Relaxed structures: TiNbSi2

Films of TiNbSi2 with (010) faces were cut to different thicknesses. Each has the bulk's composition, and bare surfaces. Indices refer to the conventional cell of the ordered crystal (Immm). The in-plane lattice was held at the bulk's, and all atoms relaxed.

TiNbSi2 (Immm), relaxed in PBE (VASP):
{"group": "Immm", "cell": {"a": 3.575, "b": 4.54, "c": 7.537}, "sites": [["Nb", "2c", 0, 0, 0.5], ["Si", "4j", 0, 0.5, 0.2545], ["Ti", "2a", 0, 0, 0]]}

The (010) surface of TiNbSi2 (Immm), 4.5 Å film, relaxed in PBE (VASP):
8
Lattice="7.537 0 0 0 3.5749 0 0 0 15.267" pbc="T T F"
Si 1.903 0 6.648
Si 5.634 0 6.648
Nb 0 1.787 6.579
Ti 3.769 1.787 6.567
Si 1.866 1.787 8.619
Si 5.671 1.787 8.619
Ti 0 0 8.7
Nb 3.769 0 8.688

The (010) surface of TiNbSi2 (Immm), 6.8 Å film, relaxed in PBE (VASP):
12
Lattice="7.537 0 0 0 3.5749 0 0 0 17.5341" pbc="T T F"
Nb 0 1.787 6.576
Ti 3.769 1.787 6.576
Si 1.897 0 6.664
Si 5.64 0 6.664
Ti 0 0 8.767
Nb 3.769 0 8.767
Si 1.825 1.787 8.767
Si 5.712 1.787 8.767
Si 1.897 0 10.87
Si 5.64 0 10.87
Nb 0 1.787 10.958
Ti 3.769 1.787 10.958

The (010) surface of TiNbSi2 (Immm), 9.1 Å film, relaxed in PBE (VASP):
16
Lattice="7.537 0 0 0 3.5749 0 0 0 19.8011" pbc="T T F"
Nb 0 1.787 6.519
Ti 3.769 1.787 6.504
Si 1.904 0 6.627
Si 5.633 0 6.627
Ti 0 0 8.664
Nb 3.769 0 8.716
Si 1.844 1.787 8.789
Si 5.693 1.787 8.789
Si 1.925 0 11.012
Si 5.612 0 11.012
Nb 0 1.787 11.085
Ti 3.769 1.787 11.137
Si 1.865 1.787 13.174
Si 5.672 1.787 13.174
Ti 0 0 13.297
Nb 3.769 0 13.282
